Crystal record: La2Au (Immm)

La2Au was modelled from La2Ir (Pnnm) by replacing Ir by Au.

Method
Our DFT code relaxed the cell in r2SCAN, with our DFT code's soft PAW datasets, plane waves to 500 eV, Gaussian smearing of 0.1 eV. A copy was also relaxed with PBEsol (our DFT code).

Computing times, on virtual CPUs of a shared AMD EPYC server
Method | k-points | One run
r2SCAN (our DFT code) | 5×5×8 | 56 s on 1 CPU
PBEsol (our DFT code) | 5×5×8 | 28 s on 1 CPU
r2SCAN+SOC (our DFT code) | 5×5×8 | 55 s on 2 CPUs
One run is the wall time to compute the 6-atom cell from scratch, at fixed geometry with those k-points, plus any analysis of its bands, orbitals and charges, which differs between methods.

An atom moved by 1.0 Å as the cell relaxed, so its bonds may not be those that it was built with. The cell's proportions changed by 32% as it relaxed. A machine-learned potential finds that this structure, once disturbed, distorts and gains at least 123 meV per atom. The plasma energy is the unscreened one, from the bands' slopes on the Fermi surface, which was sampled on a fine grid of its own, and not on the k-mesh. It is not the plasmon's energy, which is shifted by transitions between bands. Among metals that have been measured, Drude fits to optical data mostly come within 10% of such values for simple and noble metals. They are up to about 40% lower for transition metals and their compounds, and lower still for strongly correlated ones. The mean over directions is a root mean square. Spin-orbit coupling can matter with Au: in tests on metals with 5d elements, it lowered the plasma energy by 5% typically and 17% at most. The product ρλ of resistivity and mean free path follows from the Fermi surface alone, which was sampled on a fine grid of its own, and not on the k-mesh. It assumes one mean free path λ for all electrons, and gives neither ρ nor λ by itself. The smaller it is, the less resistivity a thin film's or wire's surfaces add. As a guide to real films it is rough: among metals that have been measured, fits to resistivity against thickness match it for some, and are larger for most, at times tenfold. The mean over directions is a harmonic one. Spin-orbit coupling can matter with Au: in tests on W and Pt, it raised ρλ by 10 to 25%.

Structure
The crystal is orthorhombic (Immm). Its 6-atom cell in POSCAR format:
La2Au
1.0
7.2583 0 0
0 5.6376 0
0 0 4.7798
La Au
4 2
Direct
0.2298 0.5 0
0.7702 0.5 0
0.7298 0 0.5
0.2702 0 0.5
0 0 0
0.5 0.5 0.5

Stability
At 0 K, PBEsol finds almost no stiffness against one strain, though PBEsol in the program VASP finds no imaginary vibration at the zone centre.

Properties
Property | Method and value
Formation energy (eV/atom) | r2SCAN gives −0.469, PBEsol gives −0.356
Volume per atom (Å³) | r2SCAN gives 32.60, PBEsol gives 31.00
Drude plasma energy (mean over directions), in eV | r2SCAN gives 3.94, PBEsol gives 3.91
Resistivity times mean free path, ρλ (mean over directions), in 10⁻¹⁶ Ω m² | r2SCAN gives 12.5, PBEsol gives 12.6

It has no band gap in r2SCAN. Local-orbital BLYP in the program SIESTA disagrees on the volume per atom, giving 35.60 Å³. The hybrid HSE06 in our DFT code has no result, as it relaxes the crystal to another structure.

Experiment
A sample of this composition has been made, with a cell that fits Pnma (Ovchinnikov et al., 2021).